Monoclinic CrMoIr2 from first principles

CrMoIr2 was built from CrIr (Pmma) by making a 2 + 2 superlattice of Cr and Fe (100) planes ({0001} on the underlying hexagonal axes), then replacing Fe by Mo.

How was it computed?
VASP relaxed the cell in PBEsol, with PBE PAW potentials (Cr_pv, Mo_sv, Ir), a 500 eV cutoff, Gaussian smearing of 0.1 eV. A copy was also relaxed with the machine-learned potential PET-OMat-S.

Computing times, on virtual CPUs of a shared Intel Xeon server
Method | k-points | One run
PBEsol (VASP) | 14×8×5 | not given
r2SCAN (VASP) | 14×8×5 | not given
OFR2 (VASP) | 14×8×5 | not given
PET-OMat-S | n/a | under 1 s on 1 CPU
PBEsol+DMFT (w2dynamics) | 14×8×4 | 24 min on 8 CPUs
One run is the wall time to compute the 8-atom cell from scratch, at fixed geometry with those k-points, plus any analysis of its bands, orbitals and charges, which differs between methods. DMFT's k-points and times are for primitive cells, which can have fewer atoms, and one run covers its bands and all the iterations of its loop.

The properties listed below are for a state with no moment on Cr. Optical values are for the mean permittivity over polarisations, from direct transitions, broadened by 0.1 eV or more, and lack excitons, local fields and phonons. They have a k-mesh of their own (20×12×8), which can leave them a few per cent off. Free electrons have Gaussian fillings of 0.2 eV here, and an assumed damping of 0.1 eV. In tests on known metals, the reflectance of orange or red light was typically 5 points off, but up to 30 in coloured ones such as copper and gold. In tests on known crystals, the index and extinction at 193 nm were typically 0.1 off, and at times 0.6. The density of states is a broadened average over interpolated bands, and can be 20% or more from the value at the Fermi level itself.

Where are the atoms?
Monoclinic, P2/m (No. 10), with a = 4.701 Å, b = 2.709 Å, c = 8.581 Å, β = 90.1°
Mo 2m (0.169, 0, 0.374)
Cr 2m (0.836, 0, 0.123)
Ir 2n (0.325, 1/2, 0.634), 2n (0.314, 1/2, 0.117)

What does the calculation predict?
Property | PBEsol | PET-OMat-S
Formation energy (eV/atom) | −0.260 | −0.261
Volume per atom (Å³) | 13.66 | 14.09
Reflectance at 589 nm (%) | 64.1 | n/a
Refractive index at 589 nm | 5.17 | n/a
Extinction coefficient at 193 nm | 2.84 | n/a
Bulk modulus (GPa) | n/a | 284
Density of states at E_F (states/eV per atom) | 0.80 | n/a

It has no band gap in PBEsol, and the states at the Fermi level are mainly Cr d, Ir d and Mo d. In GPAW, PBEsol gives an extinction coefficient at 193 nm of 2.59. Dynamical mean-field theory (PBEsol+DMFT in w2dynamics; U = 4.5 eV and J = 0.7 eV on Cr d; U = 3.2 eV and J = 0.53 eV on Mo d) describes the paramagnet at 600 K. Such results depend on U and J. The paramagnet is a Fermi liquid. It has a mass enhancement of 1.2 and no large unscreened d moment.

What is known of its stability?
At 0 K, PET-OMat-S finds no imaginary vibration in a supercell of 64 atoms.